Crystal record: CdGeMg2O4 (Pmm2)

This crystal was derived from CdSnZn2O4 (Pmm2; itself made from SnO by substitution) by replacing Zn by Mg, then replacing Sn by Ge.

Method
Structure relaxed by r2SCAN+rVV10 in the program VASP. Also run on that structure: the hybrid HSE06 (VASP). Relaxed separately: rev-vdW-DF2 (VASP).

Computing times, on virtual CPUs of a shared Intel Xeon server
Method | k-points | One run
r2SCAN+rVV10 (VASP) | 7×7×10 | 4.5 min on 4 CPUs
rev-vdW-DF2 (VASP) | 7×7×10 | 2.8 min on 1 CPU
HSE06 (VASP) | 4×4×6 | 18 min on 16 CPUs
HSE06+BSE (VASP) | 6×6×9 | 41 min on 16 CPUs
One run is the wall time to compute the 8-atom cell from scratch, at fixed geometry with those k-points, plus any analysis of its bands, orbitals and charges, which differs between methods. The time of a method with +BSE in its name includes its semilocal bands and screening, but not the run whose gap it borrows.

A machine-learned potential finds that this structure, once disturbed, distorts and gains at least 243 meV per atom. Optical values are for the mean permittivity over polarisations, from direct transitions, broadened by 0.1 eV or more, and lack excitons, local fields and phonons. They have a k-mesh of their own (12×12×16), which can leave them a few per cent off. For HSE06 they come from the transitions of r2SCAN+rVV10, all moved by the difference between the direct gaps, which can jump by a few tenths of an eV where that gap changes its k-point or its bands. The onset of absorption is not the band gap. In tests on known crystals, it was typically 23% too low in PBEsol and 8% too low in r2SCAN, but 9% too high with the hybrid HSE06. In tests on transparent crystals, the index at 589 nm was typically 11% too high in PBEsol and 6% too high in r2SCAN, and 3 or 4% off with the hybrid HSE06. In tests on known crystals, the index and extinction at 193 nm were typically 0.1 off, and at times 0.6. A method whose gap is too narrow can find absorption in a crystal that is really transparent at that wavelength.

Structure
Orthorhombic, Pmm2 (No. 25), with a = 5.456 Å, b = 5.470 Å, c = 3.557 Å
O 4i (0.251, 0.244, 0.023)
Mg 1b (0, 1/2, 0.112), 1a (0, 0, 0.886)
Cd 1d (1/2, 1/2, 0.685)
Ge 1c (1/2, 0, 0.225)

Mg has 4 O at 1.97 to 1.98 Å; Cd has 4 O at 2.29 Å; Ge has 4 O at 2.04 Å.

Properties
Property | r2SCAN+rVV10 | HSE06 | rev-vdW-DF2
Band gap (eV) | 0.20 | 0.70 | 0.11
Formation energy (eV/atom) | −1.745 | n/a | −1.696
Volume per atom (Å³) | 13.27 | n/a | 14.13
Onset of strong absorption (10 per μm), in eV | 1.79 | 2.24 | 1.62
Reflectance at 589 nm (%) | 23.3 | 22.0 | 27.3
Refractive index at 589 nm | 2.62 | 2.69 | 2.53
Extinction coefficient at 193 nm | 0.88 | 0.61 | 1.19

Excitons were added by the Bethe-Salpeter equation (HSE06+BSE, in VASP), on r2SCAN bands moved rigidly to the gap of HSE06. In tests, such excitons' binding energies lay 10 to 90% above those of published calculations. The ions are held still. In a polar crystal their screening weakens the real binding, at times severalfold if it is well under 1 eV. HSE06's gap is often 1 to 3 eV too narrow in a wide-gap crystal, and about 1 eV in a thin film, which puts the excitons too low by as much, and an index up to 15% too high. In HSE06+BSE, the lowest direct exciton's binding energy is 0.38 eV, the lowest bright exciton's energy is 1.54 eV and the onset of strong absorption is 1.47 eV. The binding energy counts from the smallest direct gap, and that exciton is bright.